Relaxed structures: VMoGe4

Films of VMoGe4 with (100) faces were cut to different thicknesses. Each has the bulk's composition, and bare surfaces. Indices refer to the conventional cell of the ordered crystal (P21/m). The in-plane lattice was held at the bulk's, and all atoms relaxed.

The (100) surface of VMoGe4 (P21/m), 6.3 Å film, relaxed in PBEsol (GPAW):
12
Lattice="3.3961 0 0 0 8.5337 0 0 0 18.4795" pbc="T T F"
Ge 2.547 7.576 6.558
Ge 2.547 3.929 7.052
V 0.849 5.777 7.601
Mo 2.547 1.481 7.796
Ge 0.849 8.159 8.334
Ge 0.849 3.058 8.943
Ge 2.547 5.461 9.536
Ge 2.547 0.36 10.145
Mo 0.849 7.039 10.684
V 2.547 2.743 10.879
Ge 0.849 4.591 11.428
Ge 0.849 0.943 11.922

The (100) surface of VMoGe4 (P21/m), 12.6 Å film, relaxed in PBEsol (GPAW):
24
Lattice="3.3961 0 0 0 8.5337 0 0 0 24.783" pbc="T T F"
Ge 2.547 7.553 6.602
Ge 2.547 3.882 6.958
V 0.849 5.737 7.636
Mo 2.547 1.448 7.736
Ge 0.849 8.141 8.391
Ge 0.849 3.088 8.858
Ge 2.547 5.384 9.59
Ge 2.547 0.406 10.142
V 2.547 2.797 10.833
Mo 0.849 7.047 10.787
Ge 0.849 4.602 11.532
Ge 0.849 1.174 11.997
Ge 2.547 7.338 12.786
Ge 2.547 3.91 13.251
Mo 2.547 1.465 13.996
V 0.849 5.715 13.95
Ge 0.849 8.106 14.641
Ge 0.849 3.128 15.193
Ge 2.547 5.424 15.925
Ge 2.547 0.371 16.392
Mo 0.849 7.064 17.047
V 2.547 2.775 17.147
Ge 0.849 4.63 17.825
Ge 0.849 0.96 18.181

The (100) surface of VMoGe4 (P21/m), 18.9 Å film, relaxed in PBEsol (GPAW):
36
Lattice="3.3961 0 0 0 8.5337 0 0 0 31.0865" pbc="T T F"
Ge 2.547 7.549 6.601
Ge 2.547 3.878 6.958
V 0.849 5.733 7.635
Mo 2.547 1.444 7.733
Ge 0.849 8.137 8.39
Ge 0.849 3.085 8.856
Ge 2.547 5.383 9.593
Ge 2.547 0.405 10.139
V 2.547 2.797 10.831
Mo 0.849 7.049 10.789
Ge 0.849 4.607 11.535
Ge 0.849 1.168 11.992
Ge 2.547 7.351 12.799
Ge 2.547 3.911 13.245
Mo 2.547 1.455 13.979
V 0.849 5.717 13.954
Ge 0.849 8.122 14.677
Ge 0.849 3.122 15.159
Ge 2.547 5.383 15.928
Ge 2.547 0.383 16.409
V 2.547 2.788 17.133
Mo 0.849 7.05 17.107
Ge 0.849 4.594 17.841
Ge 0.849 1.154 18.287
Ge 2.547 7.337 19.094
Ge 2.547 3.898 19.552
Mo 2.547 1.457 20.298
V 0.849 5.708 20.256
Ge 0.849 8.1 20.948
Ge 0.849 3.122 21.494
Ge 2.547 5.42 22.23
Ge 2.547 0.368 22.696
Mo 0.849 7.061 23.354
V 2.547 2.772 23.451
Ge 0.849 4.627 24.129
Ge 0.849 0.956 24.485
